Relaxed structures: Ti3SiO8

One point defect at a time was put into Ti3SiO8: O vacancy (site 4 of 8); Si-on-Ti antisite (site 1 of 3); Si interstitial. The perfect cell has 24 atoms. Its lattice was held, and the atoms relaxed.

Ti3SiO8 (Pm), relaxed in r2SCAN:
{"group": "Pm", "cell": {"a": 5.686, "b": 3.662, "c": 8.704, "beta": 91.71}, "sites": [["O", "1a", 0.0434, 0, 0.4198], ["O", "1a", 0.2979, 0, 0.7469], ["O", "1a", 0.5043, 0, 0.0596], ["O", "1a", 0.7857, 0, 0.7901], ["O", "1b", 0.1887, 0.5, 0.2036], ["O", "1b", 0.5153, 0.5, 0.9007], ["O", "1b", 0.6933, 0.5, 0.2814], ["O", "1b", 0.9699, 0.5, 0.5909], ["Si", "1a", 0.5276, 0, 0.8652], ["Ti", "1a", 0.0159, 0, 0.6523], ["Ti", "1b", 0.4733, 0.5, 0.1252], ["Ti", "1b", 0.9847, 0.5, 0.3644]]}

A neutral O vacancy (site 4 of 8) in Ti3SiO8 (Pm), 24-atom cell, spin-polarized, relaxed in r2SCAN:
23
Lattice="5.6851 3.662 -0.0861 -5.6851 3.662 0.0861 -0.1285 3.662 8.7028" pbc="T T T"
O 2.759 3.662 1.006
Si 2.643 5.287 1.228
Si -3.042 5.699 1.315
O 1.249 1.629 1.868
O 1.249 5.695 1.868
O -1.76 2.112 2.145
O -1.76 5.212 2.145
Ti -0.183 1.85 3.03
Ti -0.183 5.474 3.03
O 0.24 3.662 3.445
O -0.217 7.324 3.455
O -0.328 5.467 4.973
O -0.328 9.181 4.973
Ti 0.022 3.662 5.498
Ti 0.026 7.324 5.521
O -4.009 7.324 6.182
O 1.688 7.324 6.151
O -1.129 3.662 6.964
O -1.011 7.324 6.997
Ti -2.753 7.324 7.511
Ti 2.919 7.324 7.556
O 2.624 5.362 8.328
O -3.061 5.624 8.414

A neutral O vacancy (site 4 of 8) in Ti3SiO8 (Pm), 24-atom cell, spin-polarized, relaxed in PBEsol:
23
Lattice="5.755 3.656 -0.089 -5.755 3.656 0.089 -0.1338 3.656 8.7481" pbc="T T T"
O 2.851 3.656 0.978
Si 2.757 5.284 1.26
Si -2.998 5.684 1.349
O 1.372 5.682 1.93
O -4.383 5.286 2.019
O -1.676 2.099 2.126
O -1.676 5.213 2.126
Ti -0.111 1.852 3.047
Ti -0.111 5.46 3.047
O 0.274 3.656 3.493
O -0.144 7.312 3.47
O -0.335 5.469 4.983
O -0.335 9.155 4.983
Ti -0.059 3.656 5.524
Ti -0.045 7.312 5.502
O -4.176 7.312 6.312
O 1.568 7.312 6.332
O -1.259 7.312 6.843
O -1.317 3.656 6.901
Ti -2.886 7.312 7.548
Ti 2.855 7.312 7.598
O 2.696 5.336 8.388
O -3.059 5.632 8.477

A neutral Si-on-Ti antisite (site 1 of 3) in Ti3SiO8 (Pm), 24-atom cell, relaxed in r2SCAN:
24
Lattice="5.6851 3.662 -0.0861 -5.6851 3.662 0.0861 -0.1285 3.662 8.7028" pbc="T T T"
O 2.832 3.662 0.693
O -2.847 3.662 0.86
Si 2.806 5.518 1.079
Si -2.879 5.468 1.165
O 1.408 1.865 1.906
O 1.407 5.459 1.906
O 4.163 5.445 1.994
O -1.522 5.541 2.08
Ti -0.008 1.827 3.033
Ti -0.008 5.497 3.033
O 0.054 3.662 3.583
O 0.302 7.324 3.608
O -0.329 5.51 5.042
O -0.329 9.138 5.042
Ti -0.262 3.662 5.587
Ti 0.019 7.324 5.579
O 1.321 3.662 6.409
O -1.426 7.324 6.693
O 1.456 7.324 6.667
O 4.123 7.324 6.788
Ti -2.937 7.324 7.588
Si 2.753 7.324 7.69
O 2.708 5.537 8.075
O -2.977 5.449 8.161

A neutral Si-on-Ti antisite (site 1 of 3) in Ti3SiO8 (Pm), 24-atom cell, relaxed in PBEsol:
24
Lattice="5.755 3.656 -0.089 -5.755 3.656 0.089 -0.1338 3.656 8.7481" pbc="T T T"
O 2.873 3.656 0.696
O -2.869 3.656 0.854
Si 2.862 5.512 1.094
Si -2.893 5.456 1.183
O 1.467 1.855 1.96
O 4.254 5.442 1.982
O 1.467 5.457 1.96
O -1.501 5.526 2.071
Ti 0.009 1.826 3.044
Ti 0.009 5.486 3.044
O 0.042 3.656 3.609
O 0.263 7.312 3.633
O -0.291 5.495 5.065
O -0.291 9.129 5.065
Ti -0.279 3.656 5.622
Ti -0.004 7.312 5.614
O 1.276 3.656 6.514
O -1.519 7.312 6.642
O 1.417 7.312 6.736
O 4.113 7.312 6.759
Ti -2.994 7.312 7.614
Si 2.762 7.312 7.717
O 2.743 5.524 8.117
O -3.012 5.444 8.206

A neutral Si interstitial in Ti3SiO8 (Pm), 24-atom cell, relaxed in r2SCAN:
25
Lattice="5.6851 3.662 -0.0861 -5.6851 3.662 0.0861 -0.1285 3.662 8.7028" pbc="T T T"
O 2.874 3.614 0.85
O -3.021 3.844 0.901
Si -3.021 5.597 1.195
Si 2.676 5.876 1.241
O 1.212 1.928 1.869
O 1.26 5.609 1.943
O -1.699 2.052 2.229
O -1.674 5.436 2.172
Ti -0.125 1.938 3.077
Ti -0.152 5.543 3.083
O -0.231 7.396 3.543
O 0.108 3.739 3.629
O 4.884 5.662 4.992
O -0.01 5.585 5.169
Si -3.491 5.211 5.387
Ti -0.087 7.535 5.458
Ti -0.139 3.723 5.599
O -4.045 6.785 6.167
O 1.542 7.666 6.444
O -1.278 7.42 6.966
O -0.981 3.714 7.219
Ti -2.873 7.381 7.612
Ti 2.978 7.436 7.699
O 2.517 5.544 8.015
O -2.958 5.599 8.395

A neutral Si interstitial in Ti3SiO8 (Pm), 24-atom cell, relaxed in PBEsol:
25
Lattice="5.755 3.656 -0.089 -5.755 3.656 0.089 -0.1338 3.656 8.7481" pbc="T T T"
O 2.867 3.707 0.862
O -2.901 3.762 0.951
Si -2.964 5.566 1.241
Si 2.796 5.584 1.244
O 1.356 1.902 1.937
O -1.545 1.919 2.129
O 1.401 5.568 2.072
O -1.581 5.547 2.167
Ti -0.041 1.906 3.066
Ti -0.074 5.549 3.134
O 0.117 3.711 3.62
O 0.049 7.398 3.609
O 4.748 5.582 4.904
O -0.247 5.548 5.143
Ti -0.189 3.61 5.53
Si -3.661 5.484 5.509
Ti -0.198 7.556 5.506
O -4.24 6.996 6.412
O 1.483 7.688 6.375
O -1.247 3.685 7.048
O -1.294 7.434 7.017
Ti -2.891 7.36 7.743
Ti 2.884 7.43 7.662
O 2.578 5.558 8.154
O -3.057 5.567 8.4
